Ca3SbBr3 (Pm-3m)

The starting structure is a calculated one, made by putting other elements into a structure from the Materials Project or the Crystallography Open Database and relaxing it with the learned potential PET-OMat.

Method
VASP relaxed the cell in r2SCAN, with PBE PAW potentials (Ca_sv, Br, Sb), a 450 eV cutoff, Gaussian smearing of 0.1 eV. That geometry also served for the hybrid HSE06 (VASP). A copy was also relaxed with PBEsol (VASP).

Computing times, on virtual CPUs of a shared Intel Xeon server
Method | k-points | One run
r2SCAN (VASP) | 7×7×7 | 3.5 min on 1 CPU
PBEsol (VASP) | 7×7×7 | 79 s on 1 CPU
SCAN (VASP) | 7×7×7 | 3.2 min on 2 CPUs
mBEEF (VASP) | 7×7×7 | 3.6 min on 1 CPU
HSE06 (VASP) | 4×4×4 | 8.3 min on 16 CPUs
HSEsol (VASP) | 4×4×4 | 7.6 min on 16 CPUs
One run is the wall time to compute the 7-atom cell from scratch, at fixed geometry with those k-points, plus any analysis of its bands, orbitals and charges, which differs between methods.

Spin-orbit coupling is left out of the properties listed below, though the crystal holds Sb. The formation energy's elemental references include the Br2 molecule. Optical values are for the mean permittivity over polarisations, from direct transitions, broadened by 0.1 eV or more, and lack excitons, local fields and phonons. They have a k-mesh of their own (12×12×12), which can leave them a few per cent off. For HSE06 they come from the transitions of r2SCAN, all moved by the difference between the direct gaps, which can jump by a few tenths of an eV where that gap changes its k-point or its bands. The onset of absorption is not the band gap. In tests on known crystals, it was typically 23% too low in PBEsol and 8% too low in r2SCAN, but 9% too high with the hybrid HSE06.

Structure
The crystal is cubic (Pm-3m). Its primitive cell in JSON:
{"lattice_angstrom": [[6.1097, 0.0, 0.0], [0.0, 6.1097, 0.0], [0.0, 0.0, 6.1097]], "species": ["Ca", "Ca", "Ca", "Br", "Br", "Br", "Sb"], "fractional": [[0.0, 0.5, 0.5], [0.5, 0.0, 0.5], [0.5, 0.5, 0.0], [0.5, 0.0, 0.0], [0.0, 0.5, 0.0], [0.0, 0.0, 0.5], [0.5, 0.5, 0.5]]}

Properties
Band gap (eV): r2SCAN gives 2.00, HSE06 gives 2.51, PBEsol gives 1.48
Formation energy (eV/atom): r2SCAN gives −2.024, PBEsol gives −1.793
Volume per atom (Å³): r2SCAN gives 32.58, PBEsol gives 31.40
Onset of strong absorption (10 per μm), in eV: r2SCAN gives 2.49, HSE06 gives 2.88, PBEsol gives 2.06

In r2SCAN the gap is direct; the valence edge is mainly Sb p; the conduction edge is mainly Ca d.

Stability
At 0 K, the machine-learned potential SevenNet-0 finds no imaginary vibration in a supercell of 56 atoms.